Tetragonal AgCuMn2Sb2 from first principles

AgCuMn2Sb2 was built from AgCuMn2P2 (P-4m2; itself made from CuMnAs by substitution) by replacing P by Sb.

Method
We optimised the atoms and lattice with plane-wave PBEsol in VASP, keeping the symmetry.

Computing times, on virtual CPUs of a shared server
Method | k-points | One run
PBEsol (VASP) | 10×10×5 | 4.6 min on 2 CPUs
One run is the wall time to compute the 6-atom cell from scratch, at fixed geometry with those k-points, plus any analysis of its bands, orbitals and charges, which differs between methods.

The density of states is a broadened average over interpolated bands, and can be 20% or more from the value at the Fermi level itself. The formation energy's elemental references include antiferromagnetic fcc Mn. Bulk AgCuMn2Sb2 was computed with one antiparallel order, which can lower its symmetry. At its relaxed geometry under PBEsol, the parallel order ends about 45 meV per magnetic atom higher, and no other order was tried.

Structure
The crystal is tetragonal (P-4m2). Its primitive cell in POSCAR format:
AgCuMn2Sb2
1.0
3.9499 0 0
0 3.9498 0
0 0 6.7666
Sb Mn Cu Ag
2 2 1 1
Direct
0 0.5 0.7946
0.5 0 0.2054
0 0.5 0.1866
0.5 0 0.8134
0.5 0.5 0.5
0 0 0.5

Properties
Property | PBEsol
Formation energy (eV/atom) | 0.194
Volume per atom (Å³) | 17.59
Density of states at E_F (states/eV per atom) | 0.55

It has no band gap in PBEsol, and the states at the Fermi level are mainly Mn d. The machine-learned potential SevenNet-0 has no result, as it relaxes the parent to another structure.

Stability
In PBEsol it is unstable against its elements.